Relaxed structures: Sc2TiZn3

Films of Sc2TiZn3 with (110) faces were cut to different thicknesses. Each has the bulk's composition, and bare surfaces. The in-plane lattice was held at the bulk's, and all atoms relaxed.

Sc2TiZn3 (P4/mmm), relaxed in PBEsol:
{"group": "P4/mmm", "cell": {"a": 3.233, "c": 9.703}, "sites": [["Sc", "2g", 0, 0, 0.3255], ["Ti", "1a", 0, 0, 0], ["Zn", "1d", 0.5, 0.5, 0.5], ["Zn", "2h", 0.5, 0.5, 0.1492]]}

The (110) surface of Sc2TiZn3 (P4/mmm), 4.6 Å film, relaxed in r2SCAN:
12
Lattice="9.8194 0 0 0 4.6009 0 0 0 15.2861" pbc="T T F"
Zn 1.447 0 6.266
Zn 8.372 0 6.266
Sc 3.108 2.3 6.572
Sc 6.711 2.3 6.572
Zn 4.91 0 6.669
Ti 0 2.3 6.887
Ti 0 0 8.399
Zn 4.91 2.3 8.617
Sc 3.108 0 8.714
Sc 6.711 0 8.714
Zn 1.447 2.3 9.02
Zn 8.372 2.3 9.02

The (110) surface of Sc2TiZn3 (P4/mmm), 4.6 Å film, relaxed in PBEsol:
12
Lattice="9.7034 0 0 0 4.5718 0 0 0 15.2861" pbc="T T F"
Zn 1.437 0 6.227
Zn 8.267 0 6.227
Sc 3.053 2.286 6.612
Sc 6.65 2.286 6.612
Zn 4.852 0 6.655
Ti 0 2.286 6.938
Ti 0 0 8.348
Zn 4.852 2.286 8.631
Sc 3.053 0 8.674
Sc 6.65 0 8.674
Zn 1.437 2.286 9.059
Zn 8.267 2.286 9.059

The (110) surface of Sc2TiZn3 (P4/mmm), 6.9 Å film, relaxed in r2SCAN:
18
Lattice="9.8194 0 0 0 4.6009 0 0 0 17.5722" pbc="T T F"
Sc 3.201 2.3 6.363
Sc 6.619 2.3 6.363
Zn 1.439 0 6.515
Zn 8.38 0 6.515
Zn 4.91 0 6.567
Ti 0 2.3 6.805
Ti 0 0 8.786
Sc 3.221 0 8.786
Sc 6.598 0 8.786
Zn 1.707 2.3 8.786
Zn 4.91 2.3 8.786
Zn 8.112 2.3 8.786
Ti 0 2.3 10.767
Zn 4.91 0 11.005
Zn 1.439 0 11.058
Zn 8.38 0 11.058
Sc 3.201 2.3 11.209
Sc 6.619 2.3 11.209

The (110) surface of Sc2TiZn3 (P4/mmm), 6.9 Å film, relaxed in PBEsol:
18
Lattice="9.7034 0 0 0 4.5718 0 0 0 17.5722" pbc="T T F"
Sc 3.168 2.286 6.387
Sc 6.535 2.286 6.387
Zn 1.435 0 6.53
Zn 8.268 0 6.53
Zn 4.852 0 6.58
Ti 0 2.286 6.827
Ti 0 0 8.786
Sc 3.189 0 8.786
Sc 6.514 0 8.786
Zn 1.701 2.286 8.786
Zn 4.852 2.286 8.786
Zn 8.002 2.286 8.786
Ti 0 2.286 10.745
Zn 1.435 0 11.042
Zn 4.852 0 10.992
Zn 8.268 0 11.042
Sc 3.168 2.286 11.185
Sc 6.535 2.286 11.185

The (110) surface of Sc2TiZn3 (P4/mmm), 9.1 Å film, relaxed in r2SCAN:
24
Lattice="9.8194 0 0 0 4.6009 0 0 0 19.8583" pbc="T T F"
Sc 3.169 2.3 6.303
Sc 6.65 2.3 6.303
Zn 4.91 0 6.493
Zn 1.384 0 6.584
Zn 8.435 0 6.584
Ti 0 2.3 6.76
Zn 4.91 2.3 8.597
Sc 3.244 0 8.741
Sc 6.575 0 8.741
Zn 1.649 2.3 8.791
Zn 8.17 2.3 8.791
Ti 0 0 8.949
Ti 0 2.3 10.91
Zn 1.649 0 11.067
Zn 8.17 0 11.067
Sc 3.244 2.3 11.118
Sc 6.575 2.3 11.118
Zn 4.91 0 11.262
Ti 0 0 13.099
Zn 1.384 2.3 13.274
Zn 8.435 2.3 13.274
Zn 4.91 2.3 13.365
Sc 3.169 0 13.555
Sc 6.65 0 13.555

The (110) surface of Sc2TiZn3 (P4/mmm), 9.1 Å film, relaxed in PBEsol:
24
Lattice="9.7034 0 0 0 4.5718 0 0 0 19.8583" pbc="T T F"
Sc 3.136 2.286 6.349
Sc 6.568 2.286 6.349
Zn 4.852 0 6.515
Zn 1.375 0 6.616
Zn 8.328 0 6.616
Ti 0 2.286 6.762
Zn 4.852 2.286 8.633
Sc 3.214 0 8.761
Sc 6.49 0 8.761
Zn 1.631 2.286 8.795
Zn 8.073 2.286 8.795
Ti 0 0 8.955
Ti 0 2.286 10.903
Zn 1.631 0 11.063
Zn 8.073 0 11.063
Sc 3.214 2.286 11.098
Sc 6.49 2.286 11.098
Zn 4.852 0 11.225
Ti 0 0 13.096
Zn 1.375 2.286 13.242
Zn 8.328 2.286 13.242
Zn 4.852 2.286 13.343
Sc 3.136 0 13.509
Sc 6.568 0 13.509
